Relaxed structures: NbO2

One point defect at a time was put into NbO2: O vacancy (site 3 of 4); Nb vacancy (site 1 of 2); H interstitial. The perfect cell has 48 atoms. Its lattice was held, and the atoms relaxed.

A neutral O vacancy (site 3 of 4) in NbO2 (I41/a), 48-atom cell, relaxed in r2SCAN:
47
Lattice="0 0 -5.9896 6.8645 -6.8645 2.9948 -6.8645 -6.8645 2.9948" pbc="T T T"
O -0.197 -1.695 -5.172
O -1.746 -3.6 -3.691
O 1.727 -3.102 -3.748
Nb -1.542 -5.156 -2.431
Nb 5.048 -5.15 -2.437
O -0.361 -1.72 -2.297
O -3.037 -8.567 -2.214
O -3.579 -5.184 -2.217
O 3.13 -5.152 -2.235
O 0.36 -5.096 -2.222
Nb 1.556 -1.731 -2.107
Nb 5.064 -8.43 -0.915
Nb -5.114 -5.283 -0.91
O -1.668 -10.466 -0.766
O 1.641 -9.98 -0.753
O 1.639 -7.224 -0.765
O -1.686 -6.508 -0.773
O -1.71 -3.754 -0.806
O 1.764 -3.243 -0.788
O -5.106 -7.234 -0.733
O 5.117 -6.524 -0.73
Nb 1.737 -11.9 -0.579
Nb -1.843 -8.401 -0.565
Nb 1.744 -5.301 -0.604
Nb -1.744 -1.838 -0.614
O -0.282 -8.578 0.618
O -3.215 -8.614 0.717
O -3.734 -5.15 0.742
O 0.199 -5.095 0.664
O 3.28 -5.12 0.68
O 0.198 -12.094 0.8
O 3.659 -8.568 0.781
Nb -1.82 -5.108 0.9
Nb 1.69 -8.591 1.009
O -1.663 -6.705 2.144
Nb 1.742 -5.051 2.064
O -1.625 -10.581 2.179
O -5.101 -7.063 2.181
O 5.177 -6.68 2.152
O 1.692 -10.17 2.358
Nb -1.45 -8.698 2.422
O 1.644 -7 2.372
Nb -5.095 -8.588 3.577
Nb 1.498 -8.601 3.645
O 0.366 -12.057 3.728
O 3.569 -8.564 3.657
Nb -1.547 -11.988 3.894

A neutral O vacancy (site 3 of 4) in NbO2 (I41/a), 48-atom cell, relaxed in PBEsol:
47
Lattice="0 0 -5.9934 6.8147 -6.8147 2.9967 -6.8147 -6.8147 2.9967" pbc="T T T"
O -0.204 -1.661 -5.111
O 1.705 -3.084 -3.753
O -1.736 -3.572 -3.665
Nb -1.521 -5.13 -2.436
Nb 5.029 -5.13 -2.44
O -0.381 -1.71 -2.328
O -3.024 -8.494 -2.208
O -3.546 -5.148 -2.225
O 0.386 -5.057 -2.194
O 3.099 -5.122 -2.239
Nb 1.542 -1.744 -2.105
Nb 5.013 -8.365 -0.906
Nb -5.058 -5.26 -0.908
O -1.676 -10.391 -0.752
O 1.64 -7.208 -0.778
O -1.691 -6.444 -0.774
O -1.685 -3.724 -0.833
O 1.751 -3.223 -0.757
O 1.626 -9.906 -0.749
O -5.049 -7.203 -0.7
O 5.059 -6.451 -0.712
Nb 1.72 -11.844 -0.581
Nb -1.833 -8.332 -0.552
Nb 1.753 -5.276 -0.607
Nb -1.695 -1.806 -0.624
O -0.274 -8.515 0.618
O 0.206 -5.073 0.611
O -3.201 -8.569 0.744
O -3.708 -5.096 0.742
O 3.247 -5.077 0.706
O 0.198 -12.007 0.843
O 3.644 -8.496 0.787
Nb -1.788 -5.041 0.891
Nb 1.68 -8.525 0.996
O -5.093 -7.012 2.126
O -1.659 -6.649 2.102
O 5.156 -6.621 2.101
Nb 1.703 -5.037 2.08
O -1.636 -10.507 2.154
O 1.699 -10.09 2.351
Nb -1.477 -8.62 2.408
O 1.616 -6.969 2.416
Nb -5.075 -8.505 3.591
O 3.554 -8.499 3.642
O 0.383 -11.946 3.704
Nb 1.501 -8.564 3.656
Nb -1.526 -11.872 3.88

A neutral H interstitial in NbO2 (I41/a), 48-atom cell, relaxed in r2SCAN:
49
Lattice="0 0 -5.9896 6.8645 -6.8645 2.9948 -6.8645 -6.8645 2.9948" pbc="T T T"
O -0.15 -1.737 -5.218
Nb -4.837 -5.036 -3.755
O -1.692 -3.547 -3.669
O 1.684 -3.139 -3.688
Nb -1.958 -5.115 -2.435
Nb 5.012 -5.128 -2.353
H 0.157 -6.344 -2.323
O 0.222 -5.37 -2.283
O -0.307 -8.505 -2.233
O 3.64 -8.523 -2.178
O 3.131 -5.142 -2.23
O -0.327 -1.661 -2.228
Nb 1.609 -1.736 -2.095
O -3.874 -5.151 -2.03
Nb 5.194 -8.439 -0.907
O 1.608 -3.308 -0.874
O -1.596 -10.483 -0.751
O -5.177 -7.255 -0.793
O 1.697 -7.199 -0.778
O -1.784 -6.508 -0.774
O -1.752 -3.756 -0.769
O 1.806 -9.983 -0.734
O 5.3 -6.462 -0.724
Nb -1.697 -8.418 -0.591
Nb -1.695 -1.837 -0.587
Nb 1.698 -5.279 -0.546
O -3.856 -5.162 0.527
O 0.361 -12.032 0.637
O -3.236 -8.63 0.697
O -0.152 -8.527 0.697
O 3.795 -8.506 0.737
O 3.277 -5.154 0.703
O 0.142 -5.192 0.784
Nb 1.867 -8.556 0.915
Nb -1.897 -5.133 0.948
Nb -1.684 -8.687 2.074
Nb 1.72 -5.049 2.053
Nb 1.412 -12.206 2.205
O 1.647 -10.119 2.211
O -1.594 -10.649 2.28
O -5.043 -7.081 2.27
O 1.735 -7.048 2.344
O -1.798 -6.722 2.323
O 5.218 -6.655 2.252
Nb -4.997 -8.66 3.574
Nb 1.642 -8.627 3.586
O 0.405 -12.03 3.846
O -3.079 -8.704 3.773
Nb -1.647 -11.994 3.951

A neutral H interstitial in NbO2 (I41/a), 48-atom cell, relaxed in PBEsol:
49
Lattice="0 0 -5.9934 6.8147 -6.8147 2.9967 -6.8147 -6.8147 2.9967" pbc="T T T"
O -0.157 -1.732 -5.222
Nb -4.805 -5.011 -3.766
O -1.663 -3.529 -3.667
O 1.67 -3.113 -3.681
Nb -1.94 -5.064 -2.424
H 0.162 -6.334 -2.336
O 0.228 -5.342 -2.294
Nb 4.989 -5.089 -2.338
O -0.312 -8.439 -2.229
O 3.102 -5.111 -2.218
O -0.335 -1.648 -2.227
O 3.613 -8.472 -2.127
Nb 1.605 -1.718 -2.098
O -3.854 -5.108 -2.035
Nb 5.168 -8.371 -0.896
O 1.593 -3.284 -0.898
O -5.143 -7.217 -0.81
O 1.679 -7.166 -0.785
O -1.762 -6.429 -0.789
O -1.741 -3.731 -0.776
O -1.585 -10.4 -0.747
O 1.775 -9.909 -0.714
O 5.299 -6.393 -0.712
Nb -1.676 -8.346 -0.593
Nb 1.675 -5.247 -0.553
Nb -1.703 -1.799 -0.588
O -3.832 -5.133 0.514
O 0.349 -11.952 0.614
O -3.213 -8.539 0.66
O -0.156 -8.45 0.702
O 3.783 -8.445 0.715
O 3.253 -5.124 0.664
O 0.141 -5.164 0.79
Nb 1.853 -8.489 0.913
Nb -1.878 -5.091 0.93
Nb -1.688 -8.603 2.086
Nb 1.724 -5.024 2.054
Nb 1.384 -12.119 2.203
O 1.626 -10.051 2.197
O 5.163 -6.602 2.223
O -1.576 -10.57 2.287
O -5.009 -7.044 2.299
O 1.732 -7.007 2.367
O -1.798 -6.658 2.352
Nb -4.96 -8.627 3.584
Nb 1.644 -8.58 3.593
O -3.04 -8.641 3.798
O 0.402 -11.943 3.865
Nb -1.642 -11.89 3.953
